Computed properties of W2MoS5Se (Cm)

The starting structure is that of WS2 (R3m), with 1/6 of the S replaced by Se and 1/3 of the W replaced by Mo in one ordered arrangement.

Method
Structure relaxed by PBE+D3(BJ) in the program VASP. Also run on that structure: the hybrid HSE06@PBE (GPAW). Relaxed separately: the machine-learned potential PET-OMat-S+D3(BJ).

Computing times, on virtual CPUs of a shared server
Method | k-points | One run
PBE+D3(BJ) (VASP) | 8×8×8 | not given
LAK (VASP) | 8×8×8 | not given
HSE06@PBE (GPAW) | 4×4×4 | 15 min on 4 CPUs
PET-OMat-S+D3(BJ) | n/a | under 1 s on 1 CPU
One run is the wall time to compute the 9-atom cell from scratch, at fixed geometry with those k-points, plus any analysis of its bands, orbitals and charges, which differs between methods.

The HSE06@PBE k-mesh misses a band edge, which was reached by a step of 0.11 eV along the PBE+D3(BJ) bands. Spin-orbit coupling is left out of the properties listed below, though the crystal holds W. The formation energy's elemental references include the S8 molecule.

Structure
The crystal is monoclinic (Cm). Its primitive cell in POSCAR format:
W2MoS5Se
1.0
0 -3.1781 0
-6.1578 1.5891 -0.0455
-1.1473 1.5891 -8.1684
S Se Mo W
5 1 1 2
Direct
0.9992 0.748 0.2503
0.893 0.2554 0.5307
0.6621 0.7398 0.5844
0.5567 0.2547 0.8586
0.3288 0.7413 0.9164
0.2367 0.2831 0.1902
0.998 0.9989 0.9971
0.668 0.0001 0.336
0.3323 0.997 0.6676

Properties
Property | Method and value
Band gap (eV) | PBE+D3(BJ) gives 0.85, HSE06@PBE gives 1.33
Formation energy (eV/atom) | PBE+D3(BJ) gives −0.905, PET-OMat-S+D3(BJ) gives −0.908
Volume per atom (Å³) | PBE+D3(BJ) gives 17.74, PET-OMat-S+D3(BJ) gives 17.95
Bulk modulus (GPa) | PET-OMat-S+D3(BJ) gives 56

In PBE+D3(BJ) the gap is indirect; the valence edge is mainly W d, Mo d and S p; the conduction edge is mainly W d and Mo d.

Stability
At 0 K, PET-OMat-S+D3(BJ) finds no imaginary vibration in a supercell of 72 atoms.